Monoclinic BiAs3Se6 from first principles

The starting structure is a calculated one from the Alexandria database (agm006039012).

The geometry is from PBEsol (our DFT code, 420 eV cutoff) under symmetry constraints. Single-point runs followed with the hybrid HSE06 (our DFT code). Values from the machine-learned potential PET-MAD-S 1.6 follow a separate relaxation.

Computing times, on virtual CPUs of a shared AMD EPYC server
Method | k-points | One run
PBEsol (our DFT code) | 2×6×2 | 57 s on 2 CPUs
r2SCAN (VASP) | 2×6×2 | not given
HISS (our DFT code) | 2×5×2 | 1.7 min on 4 CPUs
HSE06 (our DFT code) | 2×5×2 | 1.9 min on 4 CPUs
PET-MAD-S 1.6 | n/a | under 1 s on 1 CPU
One run is the wall time to compute the 20-atom cell from scratch, at fixed geometry with those k-points, plus any analysis of its bands, orbitals and charges, which differs between methods. Semilocal runs correct the energies, forces and stresses of HISS (our DFT code) and HSE06 (our DFT code) for a coarse k-mesh, and a single run's time leaves them out.

Spin-orbit coupling is left out of the properties listed below, though the crystal holds Bi. The HSE06 k-mesh is coarse, which can put its gap about 0.05 eV off.

Method | Band gap (eV) | Formation energy (eV/atom) | Volume per atom (Å³) | Bulk modulus (GPa)
PBEsol | 0.48 | −0.170 | 24.70 | n/a
HSE06 | 1.01 | n/a | n/a | n/a
PET-MAD-S 1.6 | n/a | −0.175 | 27.42 | 17

In PBEsol the gap is indirect; the valence edge is mainly Se p. r2SCAN in our DFT code has no result, as its relaxation didn't settle in 14 steps.

At 0 K, PET-MAD-S 1.6 finds no imaginary vibration in a supercell of 80 atoms.

The crystal is monoclinic (P21/m). Its primitive cell in fractional coordinates:
a, b, c = 11.617, 3.832, 11.785 Å; α, β, γ = 90°, 109.63°, 90°
As 0.3592 0.75 0.9451
As 0.6408 0.25 0.0549
As 0.6013 0.75 0.6381
As 0.3987 0.25 0.3619
As 0.9232 0.75 0.1709
As 0.0768 0.25 0.8291
Se 0.1391 0.75 0.98
Se 0.8609 0.25 0.02
Se 0.2423 0.75 0.2947
Se 0.7577 0.25 0.7053
Se 0.5638 0.75 0.8957
Se 0.4362 0.25 0.1043
Se 0.5974 0.75 0.4301
Se 0.4026 0.25 0.5699
Se 0.741 0.75 0.2302
Se 0.259 0.25 0.7698
Se 0.983 0.75 0.628
Se 0.017 0.25 0.372
Bi 0.1806 0.75 0.5123
Bi 0.8194 0.25 0.4877